Relaxed structures: ScHfN2

Superlattices of ScHfN2 and ScZrN2 were built with (001) interfaces. Each has n planes of Hf and then n of Zr, and n was varied. Each stands free: its atoms and lattice relaxed, so the two kinds of layer share one in-plane lattice. The two pure crystals are given unstrained, in the same structure.

ScHfN2 (P4/mmm), relaxed in r2SCAN (VASP):
{"group": "P4/mmm", "cell": {"a": 3.184, "c": 4.497}, "sites": [["Hf", "1d", 0.5, 0.5, 0.5], ["N", "1b", 0, 0, 0.5], ["N", "1c", 0.5, 0.5, 0], ["Sc", "1a", 0, 0, 0]]}

ScHfN2 (P4/mmm), relaxed in r2SCAN-L (VASP):
{"group": "P4/mmm", "cell": {"a": 3.184, "c": 4.497}, "sites": [["Hf", "1d", 0.5, 0.5, 0.5], ["N", "1b", 0, 0, 0.5], ["N", "1c", 0.5, 0.5, 0], ["Sc", "1a", 0, 0, 0]]}

Sc2HfZrN4 (P4/mmm), 1 + 1 superlattice, relaxed in PBEsol (VASP):
{"group": "P4/mmm", "cell": {"a": 3.177, "c": 8.981}, "sites": [["Hf", "1d", 0.5, 0.5, 0.5], ["N", "1a", 0, 0, 0], ["N", "1b", 0, 0, 0.5], ["N", "2h", 0.5, 0.5, 0.2536], ["Sc", "2g", 0, 0, 0.2496], ["Zr", "1c", 0.5, 0.5, 0]]}

Sc2HfZrN4 (P4/mmm), 1 + 1 superlattice, relaxed in r2SCAN-L (VASP):
{"group": "P4/mmm", "cell": {"a": 3.199, "c": 9.039}, "sites": [["Hf", "1d", 0.5, 0.5, 0.5], ["N", "1a", 0, 0, 0], ["N", "1b", 0, 0, 0.5], ["N", "2h", 0.5, 0.5, 0.2544], ["Sc", "2g", 0, 0, 0.2493], ["Zr", "1c", 0.5, 0.5, 0]]}

Sc2HfZrN4 (P4/mmm), 2 + 2 superlattice, relaxed in r2SCAN (VASP):
{"group": "P4/mmm", "cell": {"a": 3.201, "c": 18.066}, "sites": [["Hf", "2h", 0.5, 0.5, 0.3756], ["N", "1c", 0.5, 0.5, 0], ["N", "1d", 0.5, 0.5, 0.5], ["N", "2g", 0, 0, 0.1256], ["N", "2g", 0, 0, 0.3757], ["N", "2h", 0.5, 0.5, 0.2528], ["Sc", "1a", 0, 0, 0], ["Sc", "1b", 0, 0, 0.5], ["Sc", "2g", 0, 0, 0.2508], ["Zr", "2h", 0.5, 0.5, 0.1257]]}

Sc2HfZrN4 (P4/mmm), 2 + 2 superlattice, relaxed in PBEsol (VASP):
{"group": "P4/mmm", "cell": {"a": 3.179, "c": 17.942}, "sites": [["Hf", "2h", 0.5, 0.5, 0.3756], ["N", "1c", 0.5, 0.5, 0], ["N", "1d", 0.5, 0.5, 0.5], ["N", "2g", 0, 0, 0.1255], ["N", "2g", 0, 0, 0.3756], ["N", "2h", 0.5, 0.5, 0.2523], ["Sc", "1a", 0, 0, 0], ["Sc", "1b", 0, 0, 0.5], ["Sc", "2g", 0, 0, 0.2508], ["Zr", "2h", 0.5, 0.5, 0.1256]]}

Sc2HfZrN4 (P4/mmm), 2 + 2 superlattice, relaxed in r2SCAN-L (VASP):
{"group": "P4/mmm", "cell": {"a": 3.201, "c": 18.056}, "sites": [["Hf", "2h", 0.5, 0.5, 0.3756], ["N", "1c", 0.5, 0.5, 0], ["N", "1d", 0.5, 0.5, 0.5], ["N", "2g", 0, 0, 0.1255], ["N", "2g", 0, 0, 0.3756], ["N", "2h", 0.5, 0.5, 0.2527], ["Sc", "1a", 0, 0, 0], ["Sc", "1b", 0, 0, 0.5], ["Sc", "2g", 0, 0, 0.2507], ["Zr", "2h", 0.5, 0.5, 0.1256]]}

ScZrN2 (P4/mmm), relaxed in r2SCAN (VASP):
{"group": "P4/mmm", "cell": {"a": 3.215, "c": 4.542}, "sites": [["N", "1b", 0, 0, 0.5], ["N", "1c", 0.5, 0.5, 0], ["Sc", "1a", 0, 0, 0], ["Zr", "1d", 0.5, 0.5, 0.5]]}

ScZrN2 (P4/mmm), relaxed in r2SCAN-L (VASP):
{"group": "P4/mmm", "cell": {"a": 3.214, "c": 4.539}, "sites": [["N", "1b", 0, 0, 0.5], ["N", "1c", 0.5, 0.5, 0], ["Sc", "1a", 0, 0, 0], ["Zr", "1d", 0.5, 0.5, 0.5]]}
